Crystal record: Mg2Y2Pt3 (R-3m)

Mg2Y2Pt3 was built from Mg2Sc2Pt3 (R-3m) by replacing Sc by Y.

How was it computed?
Structure relaxed by r2SCAN in the program VASP. Relaxed separately: PBEsol (VASP) and the machine-learned potential PET-OMat-S.

Computing times, on virtual CPUs of a shared Intel Xeon server
Method | k-points | One run
r2SCAN (VASP) | 10×10×10 | not given
r2SCAN (GPAW) | 10×10×10 | 9.6 min on 8 CPUs
PBEsol (VASP) | 10×10×10 | not given
OFR2 (VASP) | 10×10×10 | not given
PET-OMat-S | n/a | under 1 s on 1 CPU
One run is the wall time to compute the 7-atom cell from scratch, at fixed geometry with those k-points, plus any analysis of its bands, orbitals and charges, which differs between methods.

The density of states is a broadened average over interpolated bands, and can be 20% or more from the value at the Fermi level itself.

Where are the atoms?
The crystal is trigonal, R-3m (No. 166, hexagonal axes), with a = 4.813 Å, c = 21.637 Å. Its sites are Mg 6c (0, 0, 0.1300); Y 6c (0, 0, 0.3855); Pt 3a (0, 0, 0), 6c (0, 0, 0.2508).

What is known of its stability?
At 0 K, PET-OMat-S finds no imaginary vibration in a supercell of 56 atoms.

What does the calculation predict?
Property | Method and value
Formation energy (eV/atom) | r2SCAN gives −1.041, PBEsol gives −0.929, PET-OMat-S gives −0.971
Volume per atom (Å³) | r2SCAN gives 20.67, PBEsol gives 20.26, PET-OMat-S gives 21.11
Bulk modulus (GPa) | PET-OMat-S gives 86
Density of states at E_F (states/eV per atom) | r2SCAN gives 0.47, PBEsol gives 0.48

It has no band gap in r2SCAN, and the states at the Fermi level are mainly Pt p, Y d and Pt d.